Computed properties of HfZr4Ti3Si8 (Pm)

The starting structure is that of TiSi (Pnma), with 1/2 of the Ti replaced by Zr and 1/8 of the Ti replaced by Hf in one ordered arrangement.

Method
We optimised the atoms and lattice with plane-wave PBE in VASP, keeping the symmetry. We then ran LAK (VASP) on the result. For comparison we relaxed it with the machine-learned potential PET-MAD-S 1.6.

Computing times, on virtual CPUs of a shared server
Method | k-points | One run
PBE (VASP) | 4×8×3 | 3.1 min on 4 CPUs
LAK (VASP) | 4×8×3 | 5.2 min on 8 CPUs
PET-MAD-S 1.6 | n/a | under 1 s on 1 CPU
One run is the wall time to compute the 16-atom cell from scratch, at fixed geometry with those k-points, plus any analysis of its bands, orbitals and charges, which differs between methods.

The density of states is a broadened average over interpolated bands, and can be 20% or more from the value at the Fermi level itself.

Structure
The crystal is monoclinic (Pm). Its primitive cell in POSCAR format:
HfZr4Ti3Si8
1.0
0 6.8324 0.0003
3.7408 0 0
0 0.0432 -10.4235
Si Ti Zr Hf
8 3 4 1
Direct
0.5577 0 0.4354
0.4613 0.5 0.0642
0.9553 0.5 0.1804
0.0351 0 0.3235
0.5547 0 0.9234
0.4712 0.5 0.5734
0.9405 0.5 0.6793
0.0264 0 0.8205
0.8258 0.5 0.4385
0.6761 0 0.687
0.8223 0.5 0.9364
0.6753 0 0.1861
0.3284 0.5 0.3146
0.1739 0 0.0606
0.1753 0 0.5653
0.3207 0.5 0.8114

Properties
Property | PBE | PET-MAD-S 1.6 | LAK
Formation energy (eV/atom) | −0.844 | −0.884 | n/a
Volume per atom (Å³) | 16.65 | 16.55 | n/a
Bulk modulus (GPa) | n/a | 133 | n/a
Density of states within 0.4 eV of E_F (states/eV per atom) | 0.36 | n/a | 0.31

It has no band gap in PBE, and the states at the Fermi level are mainly Ti d and Zr d.

Stability
At 0 K, PET-MAD-S 1.6 finds no imaginary vibration in a supercell of 64 atoms.